Relaxed structures: TaNbN

In TaNbN, every Nb atom was replaced by Ti or V. Each began in the structure of TaNbN, and the atoms and the lattice relaxed within its symmetry.

TaNbN (P-3m1), relaxed in rVV10 (VASP):
{"group": "P-3m1", "cell": {"a": 3.135, "c": 9.838}, "sites": [["N", "1a", 0, 0, 0], ["N", "1b", 0, 0, 0.5], ["Nb", "2d", "1/3", "2/3", 0.1262], ["Ta", "2d", "1/3", "2/3", 0.6279]]}

TaNbN (P-3m1), relaxed in OFR2 (VASP):
{"group": "P-3m1", "cell": {"a": 3.101, "c": 9.654}, "sites": [["N", "1a", 0, 0, 0], ["N", "1b", 0, 0, 0.5], ["Nb", "2d", "1/3", "2/3", 0.1255], ["Ta", "2d", "1/3", "2/3", 0.6266]]}

TaNbN (P-3m1), relaxed in LAK (VASP):
{"group": "P-3m1", "cell": {"a": 3.121, "c": 9.967}, "sites": [["N", "1a", 0, 0, 0], ["N", "1b", 0, 0, 0.5], ["Nb", "2d", "1/3", "2/3", 0.1298], ["Ta", "2d", "1/3", "2/3", 0.6264]]}

TaTiN (P-3m1), relaxed in PBEsol (our DFT code):
{"group": "P-3m1", "cell": {"a": 3.027, "c": 9.557}, "sites": [["N", "1a", 0, 0, 0], ["N", "1b", 0, 0, 0.5], ["Ta", "2d", "1/3", "2/3", 0.6307], ["Ti", "2d", "1/3", "2/3", 0.1205]]}

TaTiN (P-3m1), relaxed in OFR2 (VASP):
{"group": "P-3m1", "cell": {"a": 3.027, "c": 9.615}, "sites": [["N", "1a", 0, 0, 0], ["N", "1b", 0, 0, 0.5], ["Ta", "2d", "1/3", "2/3", 0.6328], ["Ti", "2d", "1/3", "2/3", 0.122]]}

TaTiN (P-3m1), relaxed in LAK (VASP):
{"group": "P-3m1", "cell": {"a": 3.051, "c": 9.8}, "sites": [["N", "1a", 0, 0, 0], ["N", "1b", 0, 0, 0.5], ["Ta", "2d", "1/3", "2/3", 0.6345], ["Ti", "2d", "1/3", "2/3", 0.1227]]}

TaVN (P-3m1), relaxed in PBEsol (our DFT code):
{"group": "P-3m1", "cell": {"a": 2.978, "c": 9.223}, "sites": [["N", "1a", 0, 0, 0], ["N", "1b", 0, 0, 0.5], ["Ta", "2d", "1/3", "2/3", 0.6377], ["V", "2d", "1/3", "2/3", 0.113]]}

TaVN (P-3m1), relaxed in rVV10 (VASP):
{"group": "P-3m1", "cell": {"a": 2.994, "c": 9.566}, "sites": [["N", "1a", 0, 0, 0], ["N", "1b", 0, 0, 0.5], ["Ta", "2d", "1/3", "2/3", 0.643], ["V", "2d", "1/3", "2/3", 0.1137]]}

TaVN (P-3m1), relaxed in OFR2 (VASP):
{"group": "P-3m1", "cell": {"a": 2.956, "c": 9.41}, "sites": [["N", "1a", 0, 0, 0], ["N", "1b", 0, 0, 0.5], ["Ta", "2d", "1/3", "2/3", 0.6419], ["V", "2d", "1/3", "2/3", 0.1139]]}

TaVN (P-3m1), relaxed in LAK (VASP):
{"group": "P-3m1", "cell": {"a": 2.975, "c": 9.613}, "sites": [["N", "1a", 0, 0, 0], ["N", "1b", 0, 0, 0.5], ["Ta", "2d", "1/3", "2/3", 0.6424], ["V", "2d", "1/3", "2/3", 0.1149]]}

TaVN (P-3m1), held on the lattice of TaNbN, relaxed in r2SCAN (our DFT code):
{"group": "P-3m1", "cell": {"a": 3.099, "c": 9.742}, "sites": [["N", "1a", 0, 0, 0], ["N", "1b", 0, 0, 0.5], ["Ta", "2d", "1/3", "2/3", 0.6336], ["V", "2d", "1/3", "2/3", 0.11]]}

TaVN (P-3m1), held on the lattice of TaNbN, relaxed in PBEsol (our DFT code):
{"group": "P-3m1", "cell": {"a": 3.1, "c": 9.599}, "sites": [["N", "1a", 0, 0, 0], ["N", "1b", 0, 0, 0.5], ["Ta", "2d", "1/3", "2/3", 0.6314], ["V", "2d", "1/3", "2/3", 0.1088]]}

TaVN (P-3m1), held on the lattice of TaNbN, relaxed in OFR2 (VASP):
{"group": "P-3m1", "cell": {"a": 3.101, "c": 9.654}, "sites": [["N", "1a", 0, 0, 0], ["N", "1b", 0, 0, 0.5], ["Ta", "2d", "1/3", "2/3", 0.6335], ["V", "2d", "1/3", "2/3", 0.1103]]}

TaVN (P-3m1), held on the lattice of TaNbN, relaxed in LAK (VASP):
{"group": "P-3m1", "cell": {"a": 3.121, "c": 9.967}, "sites": [["N", "1a", 0, 0, 0], ["N", "1b", 0, 0, 0.5], ["Ta", "2d", "1/3", "2/3", 0.6368], ["V", "2d", "1/3", "2/3", 0.1107]]}
